Relaxed structures: VN

In VN, every N atom was replaced by H, C or O. Each began in the structure of VN, and the atoms and the lattice relaxed within its symmetry.

VH (Fm-3m), unstable to distortion according to a learned potential, relaxed in LAK (VASP):
{"group": "Fm-3m", "cell": {"a": 3.962}, "sites": [["H", "4b", 0, 0, 0.5], ["V", "4a", 0, 0, 0]]}

VC (Fm-3m), relaxed in LAK (VASP):
{"group": "Fm-3m", "cell": {"a": 4.177}, "sites": [["C", "4b", 0, 0, 0.5], ["V", "4a", 0, 0, 0]]}

VO (Fm-3m), not the ground state, relaxed in LAK (VASP) (doubtful):
{"group": "Fm-3m", "cell": {"a": 4.214}, "sites": [["O", "4b", 0, 0, 0.5], ["V", "4a", 0, 0, 0]]}

VO (Fm-3m), held on the lattice of VN, spin-polarized, relaxed in r2SCAN (VASP):
{"group": "Fm-3m", "cell": {"a": 4.106}, "sites": [["O", "4b", 0, 0, 0.5], ["V", "4a", 0, 0, 0]]}

VO (Fm-3m), held on the lattice of VN, spin-polarized, relaxed in PBEsol (VASP) (doubtful):
{"group": "Fm-3m", "cell": {"a": 4.076}, "sites": [["O", "4b", 0, 0, 0.5], ["V", "4a", 0, 0, 0]]}

VO (Fm-3m), held on the lattice of VN, spin-polarized, relaxed in LAK (VASP):
{"group": "Fm-3m", "cell": {"a": 4.141}, "sites": [["O", "4b", 0, 0, 0.5], ["V", "4a", 0, 0, 0]]}
